Relaxed structures: AlAs

The crystal structure of AlAs was changed from wurtzite to rocksalt or NiAs type. The composition was held, and the atoms and the lattice relaxed within each structure's symmetry.

AlAs (P63mc), relaxed in revTPSS (VASP):
{"group": "P6_3mc", "cell": {"a": 4.012, "c": 6.592}, "sites": [["Al", "2b", "1/3", "2/3", 0.0007], ["As", "2b", "1/3", "2/3", 0.3753]]}

AlAs (Fm-3m), relaxed in r2SCAN (our DFT code):
{"group": "Fm-3m", "cell": {"a": 5.259}, "sites": [["Al", "4b", 0, 0, 0.5], ["As", "4a", 0, 0, 0]]}

AlAs (Fm-3m), relaxed in revTPSS (VASP):
{"group": "Fm-3m", "cell": {"a": 5.248}, "sites": [["Al", "4b", 0, 0, 0.5], ["As", "4a", 0, 0, 0]]}

AlAs (P63/mmc), relaxed in revTPSS (VASP):
{"group": "P6_3/mmc", "cell": {"a": 3.731, "c": 5.98}, "sites": [["Al", "2a", 0, 0, 0], ["As", "2c", "1/3", "2/3", 0.25]]}
